Relaxed structures: InPS4

In strained InPS4, one P atom in 5 was replaced by Si, Ge or As. All runs used one cell of 30 atoms, in which the atoms and the lattice normal to the strained plane relaxed.

Si substituting for P in InPS4 (C2), under +0.75% of biaxial strain in the (100) plane, 1 in 5, spin-polarized, relaxed in PBEsol:
{"group": "C2", "cell": {"a": 17.773, "b": 9.02, "c": 12.565, "beta": 134.32}, "sites": [["In", "2a", 0, 0.8032, 0], ["In", "4c", 0.0957, 0.3007, 0.3953], ["In", "4c", 0.2018, 0.8039, 0.798], ["P", "4c", 0.1005, 0.5523, 0.9014], ["P", "4c", 0.199, 0.0469, 0.3005], ["S", "4c", 0.0261, 0.4352, 0.1669], ["S", "4c", 0.0454, 0.6715, 0.7195], ["S", "4c", 0.0598, 0.1738, 0.6889], ["S", "4c", 0.0741, 0.9265, 0.2344], ["S", "4c", 0.1287, 0.9238, 0.5676], ["S", "4c", 0.1419, 0.1647, 0.1167], ["S", "4c", 0.1577, 0.673, 0.0837], ["S", "4c", 0.1754, 0.4276, 0.6321], ["S", "4c", 0.2261, 0.4319, 0.9703], ["S", "4c", 0.2462, 0.667, 0.5186], ["Si", "2b", 0, 0.0491, 0.5]]}

Ge substituting for P in InPS4 (C2), under +0.75% of biaxial strain in the (100) plane, 1 in 5, spin-polarized, relaxed in PBEsol:
{"group": "C2", "cell": {"a": 17.83, "b": 9.02, "c": 12.604, "beta": 134.47}, "sites": [["Ge", "2b", 0, 0.0492, 0.5], ["In", "2a", 0, 0.802, 0], ["In", "4c", 0.0949, 0.3036, 0.3923], ["In", "4c", 0.2034, 0.7999, 0.7985], ["P", "4c", 0.1006, 0.5537, 0.9023], ["P", "4c", 0.1981, 0.0456, 0.2992], ["S", "4c", 0.0268, 0.4399, 0.1662], ["S", "4c", 0.0463, 0.6717, 0.7205], ["S", "4c", 0.0626, 0.1807, 0.6964], ["S", "4c", 0.0742, 0.9243, 0.2346], ["S", "4c", 0.1339, 0.9182, 0.5701], ["S", "4c", 0.1403, 0.1601, 0.1139], ["S", "4c", 0.1587, 0.6753, 0.0844], ["S", "4c", 0.1753, 0.4275, 0.6306], ["S", "4c", 0.2252, 0.4306, 0.9712], ["S", "4c", 0.2476, 0.6683, 0.5214]]}

As substituting for P in InPS4 (C2), under +0.75% of biaxial strain in the (100) plane, 1 in 5, relaxed in PBEsol:
{"group": "C2", "cell": {"a": 17.919, "b": 9.02, "c": 12.672, "beta": 134.73}, "sites": [["As", "2b", 0, 0.0497, 0.5], ["In", "2a", 0, 0.8008, 0], ["In", "4c", 0.0989, 0.306, 0.3962], ["In", "4c", 0.2029, 0.7957, 0.8018], ["P", "4c", 0.1001, 0.5515, 0.9017], ["P", "4c", 0.1983, 0.0481, 0.2984], ["S", "4c", 0.0266, 0.4362, 0.1668], ["S", "4c", 0.045, 0.6697, 0.7199], ["S", "4c", 0.0599, 0.1799, 0.692], ["S", "4c", 0.0746, 0.9268, 0.2329], ["S", "4c", 0.132, 0.9198, 0.5715], ["S", "4c", 0.1408, 0.1635, 0.1141], ["S", "4c", 0.1576, 0.6729, 0.0831], ["S", "4c", 0.1751, 0.43, 0.6307], ["S", "4c", 0.2234, 0.4275, 0.9682], ["S", "4c", 0.2455, 0.6721, 0.522]]}
